Relaxed structures: Cu2InGaSe4

In Cu2InGaSe4, every Se atom was replaced by S or Te. Each began in the structure of Cu2InGaSe4, and the atoms and the lattice relaxed within its symmetry.

Cu2InGaSe4 (I-4), relaxed in r2SCAN (our DFT code):
{"group": "I-4", "cell": {"a": 5.702, "c": 11.402}, "sites": [["Cu", "2a", 0, 0, 0], ["Cu", "2d", 0, 0.5, 0.75], ["Ga", "2c", 0, 0.5, 0.25], ["In", "2b", 0, 0, 0.5], ["Se", "8g", 0.2337, 0.2356, 0.8691]]}

Cu2InGaSe4 (I-4), relaxed in MS0 (VASP):
{"group": "I-4", "cell": {"a": 5.691, "c": 11.42}, "sites": [["Cu", "2a", 0, 0, 0], ["Cu", "2d", 0, 0.5, 0.75], ["Ga", "2c", 0, 0.5, 0.25], ["In", "2b", 0, 0, 0.5], ["Se", "8g", 0.2313, 0.236, 0.8693]]}

Cu2InGaS4 (I-4), relaxed in r2SCAN (our DFT code):
{"group": "I-4", "cell": {"a": 5.416, "c": 10.842}, "sites": [["Cu", "2a", 0, 0, 0], ["Cu", "2d", 0, 0.5, 0.75], ["Ga", "2c", 0, 0.5, 0.25], ["In", "2b", 0, 0, 0.5], ["S", "8g", 0.2342, 0.7638, 0.1315]]}

Cu2InGaS4 (I-4), relaxed in MS0 (VASP):
{"group": "I-4", "cell": {"a": 5.42, "c": 10.865}, "sites": [["Cu", "2a", 0, 0, 0], ["Cu", "2d", 0, 0.5, 0.75], ["Ga", "2c", 0, 0.5, 0.25], ["In", "2b", 0, 0, 0.5], ["S", "8g", 0.2342, 0.7638, 0.1315]]}

Cu2InGaTe4 (I-4), relaxed in r2SCAN (our DFT code):
{"group": "I-4", "cell": {"a": 6.13, "c": 12.268}, "sites": [["Cu", "2a", 0, 0, 0], ["Cu", "2d", 0, 0.5, 0.75], ["Ga", "2c", 0, 0.5, 0.25], ["In", "2b", 0, 0, 0.5], ["Te", "8g", 0.2278, 0.2377, 0.8701]]}

Cu2InGaTe4 (I-4), relaxed in MS0 (VASP):
{"group": "I-4", "cell": {"a": 6.089, "c": 12.208}, "sites": [["Cu", "2a", 0, 0, 0], ["Cu", "2d", 0, 0.5, 0.75], ["Ga", "2c", 0, 0.5, 0.25], ["In", "2b", 0, 0, 0.5], ["Te", "8g", 0.2233, 0.2381, 0.8702]]}

Cu2InGaS4 (I-4), held on the lattice of Cu2InGaSe4, relaxed in r2SCAN (our DFT code):
{"group": "I-4", "cell": {"a": 5.702, "c": 11.404}, "sites": [["Cu", "2a", 0, 0, 0], ["Cu", "2d", 0, 0.5, 0.75], ["Ga", "2c", 0, 0.5, 0.25], ["In", "2b", 0, 0, 0.5], ["S", "8g", 0.2343, 0.7552, 0.1311]]}

Cu2InGaS4 (I-4), held on the lattice of Cu2InGaSe4, relaxed in MS0 (VASP):
{"group": "I-4", "cell": {"a": 5.691, "c": 11.42}, "sites": [["Cu", "2a", 0, 0, 0], ["Cu", "2d", 0, 0.5, 0.75], ["Ga", "2c", 0, 0.5, 0.25], ["In", "2b", 0, 0, 0.5], ["S", "8g", 0.2347, 0.7561, 0.1309]]}
